Relaxed structures: Bi2AlFeO6

A uniaxial stress strained Bi2AlFeO6 along [0001]. Positive strain is tensile. The atoms and the rest of the lattice relaxed, so that the only stress is the imposed one.

Bi2AlFeO6 (R3), spin-polarized, not the ground state, relaxed in WC (SIESTA):
{"group": "R3", "cell": {"a": 5.491, "c": 13.476}, "sites": [["Al", "3a", 0, 0, 0.2171], ["Bi", "3a", 0, 0, 0.4897], ["Bi", "3a", 0, 0, 0.9866], ["Fe", "3a", 0, 0, 0.722], ["O", "9b", 0.1049, 0.3373, 0.2877], ["O", "9b", 0.1149, 0.761, 0.7918]]}

Bi2AlFeO6 (R3), -3% uniaxial strain along [0001], spin-polarized, not the ground state, relaxed in PBEsol (VASP):
{"group": "R3", "cell": {"a": 5.501, "c": 13.15}, "sites": [["Al", "3a", 0, 0, 0.7822], ["Bi", "3a", 0, 0, 0.0124], ["Bi", "3a", 0, 0, 0.5085], ["Fe", "3a", 0, 0, 0.2761], ["O", "9b", 0.0043, 0.4347, 0.0464], ["O", "9b", 0.0239, 0.5781, 0.5426]]}

Bi2AlFeO6 (R3), -3% uniaxial strain along [0001], spin-polarized, not the ground state, relaxed in WC (SIESTA):
{"group": "R3", "cell": {"a": 5.52, "c": 13.081}, "sites": [["Al", "3a", 0, 0, 0.7823], ["Bi", "3a", 0, 0, 0.0176], ["Bi", "3a", 0, 0, 0.5156], ["Fe", "3a", 0, 0, 0.2781], ["O", "9b", 0.0022, 0.4347, 0.0436], ["O", "9b", 0.021, 0.5765, 0.5406]]}

Bi2AlFeO6 (R3), -1.5% uniaxial strain along [0001], spin-polarized, not the ground state, relaxed in WC (SIESTA):
{"group": "R3", "cell": {"a": 5.505, "c": 13.284}, "sites": [["Al", "3a", 0, 0, 0.7826], ["Bi", "3a", 0, 0, 0.0154], ["Bi", "3a", 0, 0, 0.5128], ["Fe", "3a", 0, 0, 0.278], ["O", "9b", 0.0033, 0.4367, 0.0447], ["O", "9b", 0.0208, 0.5743, 0.541]]}

Bi2AlFeO6 (R3), +1.5% uniaxial strain along [0001], spin-polarized, not the ground state, relaxed in WC (SIESTA):
{"group": "R3", "cell": {"a": 5.477, "c": 13.688}, "sites": [["Al", "3a", 0, 0, 0.7833], ["Bi", "3a", 0, 0, 0.0114], ["Bi", "3a", 0, 0, 0.5081], ["Fe", "3a", 0, 0, 0.2781], ["O", "9b", 0.0043, 0.4394, 0.0465], ["O", "9b", 0.0202, 0.5705, 0.5419]]}

Bi2AlFeO6 (R3), +3% uniaxial strain along [0001], spin-polarized, not the ground state, relaxed in PBEsol (VASP):
{"group": "R3", "cell": {"a": 5.452, "c": 13.963}, "sites": [["Al", "3a", 0, 0, 0.7838], ["Bi", "3a", 0, 0, 0.0049], ["Bi", "3a", 0, 0, 0.5001], ["Fe", "3a", 0, 0, 0.2766], ["O", "9b", 0.0044, 0.4394, 0.0496], ["O", "9b", 0.0218, 0.5692, 0.544]]}

Bi2AlFeO6 (R3), +3% uniaxial strain along [0001], spin-polarized, not the ground state, relaxed in WC (SIESTA):
{"group": "R3", "cell": {"a": 5.464, "c": 13.891}, "sites": [["Al", "3a", 0, 0, 0.7837], ["Bi", "3a", 0, 0, 0.0095], ["Bi", "3a", 0, 0, 0.506], ["Fe", "3a", 0, 0, 0.2782], ["O", "9b", 0.0044, 0.4403, 0.0472], ["O", "9b", 0.0198, 0.5688, 0.5423]]}

Bi2AlFeO6 (R3), +3% uniaxial strain along [0001], other dimensions held, spin-polarized, not the ground state, relaxed in PBEsol (VASP):
{"group": "R3", "cell": {"a": 5.474, "c": 13.963}, "sites": [["Al", "3a", 0, 0, 0.2163], ["Bi", "3a", 0, 0, 0.5005], ["Bi", "3a", 0, 0, 0.9955], ["Fe", "3a", 0, 0, 0.7239], ["O", "9b", 0.1059, 0.3378, 0.2835], ["O", "9b", 0.1195, 0.764, 0.789]]}

Bi2AlFeO6 (R3), +3% uniaxial strain along [0001], other dimensions held, spin-polarized, not the ground state, relaxed in WC (SIESTA):
{"group": "R3", "cell": {"a": 5.491, "c": 13.891}, "sites": [["Al", "3a", 0, 0, 0.7836], ["Bi", "3a", 0, 0, 0.0092], ["Bi", "3a", 0, 0, 0.5054], ["Fe", "3a", 0, 0, 0.2777], ["O", "9b", 0.0045, 0.4395, 0.0475], ["O", "9b", 0.0201, 0.5695, 0.5426]]}
